Relaxed structures: Pb3Si2C3

The amount of As in a sheet of Pb3Si2C3 was varied, by putting it in place of one Pb atom (next to 1 C) in cells of 32 and 16 atoms. In each cell the atoms and the in-plane lattice relaxed.

As substituting for Pb (next to 1 C) in a sheet of Pb3Si2C3, 8.33% As, relaxed in PBE (GPAW):
32
Lattice="-3.2728 -5.6687 0 6.5456 0 0 0 0 25.128" pbc="T T F"
Pb 4.866 -2.907 6.59
Pb 1.595 -2.761 6.59
Pb 3.357 -0.001 6.59
As 0 0 7.001
C 0.006 -5.668 9.096
C -1.639 -2.84 9.096
C 1.633 -2.83 9.096
C 0 0 9.078
Si 0 -3.779 9.499
Si 3.269 -3.761 9.522
Si 1.654 -0.951 9.522
Si 4.895 -0.958 9.522
Pb 0 -3.779 12.311
Pb 3.272 -3.78 12.318
Pb 1.636 -0.944 12.318
Pb 4.91 -0.945 12.318
C 0 -5.666 13.577
C -1.634 -2.835 13.577
C 1.634 -2.836 13.577
C 0 0 13.577
C -1.637 -2.835 15.025
C 1.637 -2.834 15.025
C 0 0 15.026
C 3.273 0 15.025
Si -1.636 -4.724 15.794
Si 1.636 -4.724 15.794
Si 0 -1.89 15.794
Si 3.273 -1.89 15.795
Pb -1.637 -4.724 18.572
Pb 1.637 -4.724 18.572
Pb 0 -1.89 18.572
Pb 3.273 -1.89 18.574

As substituting for Pb (next to 1 C) in a sheet of Pb3Si2C3, 16.7% As, relaxed in PBE (GPAW):
16
Lattice="4.8968 2.8272 0 -1.6368 2.8351 0 0 0 25.128" pbc="T T F"
Pb 1.619 2.825 6.616
As 0.004 0.002 7.021
C 1.631 2.832 9.103
C 4.895 2.826 9.081
Si 0.014 1.898 9.545
Si 3.247 1.875 9.522
Pb -0.004 1.888 12.32
Pb 3.264 1.884 12.31
C 0.001 0 13.558
C 1.635 2.834 13.557
C 0.001 0.001 15.015
C 1.631 2.832 15.014
Si 1.634 0.944 15.769
Si 3.264 3.775 15.769
Pb 1.632 0.942 18.546
Pb 3.263 3.774 18.547
